Relaxed structures: Co4NiAl5

One point defect at a time was put into Co4NiAl5: Al vacancy (8-fold site); Co vacancy. The perfect cell has 30 atoms. Its lattice was held, and the atoms relaxed.

A neutral Al vacancy (8-fold site) in Co4NiAl5 (P4/m), 30-atom cell, spin-polarized, relaxed in PBE (VASP):
{"group": "P4/m", "cell": {"a": 6.406, "c": 8.569}, "sites": [["Al", "2g", 0, 0, 0.3284], ["Al", "4j", 0.1916, 0.3942, 0], ["Al", "8l", 0.1947, 0.4003, 0.3316], ["Co", "4k", 0.1024, 0.701, 0.5], ["Co", "8l", 0.1035, 0.7012, 0.1657], ["Ni", "1d", 0.5, 0.5, 0.5], ["Ni", "2h", 0.5, 0.5, 0.1642]]}

A neutral Co vacancy in Co4NiAl5 (P4/m), 30-atom cell, spin-polarized, relaxed in PBE (VASP):
29
Lattice="6.406 0 0 0 6.406 0 0 0 8.5693" pbc="T T T"
Al 6.399 0.059 0.044
Al 3.922 1.264 0.042
Al 5.159 3.79 0.039
Al 2.555 5.154 0.004
Al 1.182 2.542 0.054
Co 2.009 0.666 1.428
Ni 3.119 3.204 1.428
Co 0.654 4.557 1.428
Co 4.483 5.668 1.428
Al 6.399 0.059 2.813
Al 3.922 1.264 2.814
Al 1.182 2.542 2.803
Al 5.159 3.79 2.818
Al 2.555 5.154 2.852
Co 1.927 0.666 4.27
Co 5.751 1.925 4.316
Ni 3.199 3.19 4.257
Co 0.647 4.483 4.27
Co 4.492 5.751 4.273
Al 3.847 1.251 5.713
Al 1.262 2.564 5.713
Al 5.14 3.854 5.713
Al 2.555 5.148 5.713
Al 0.01 6.403 5.713
Co 5.751 1.925 7.11
Co 1.927 0.666 7.156
Ni 3.199 3.19 7.169
Co 0.647 4.483 7.156
Co 4.492 5.751 7.152
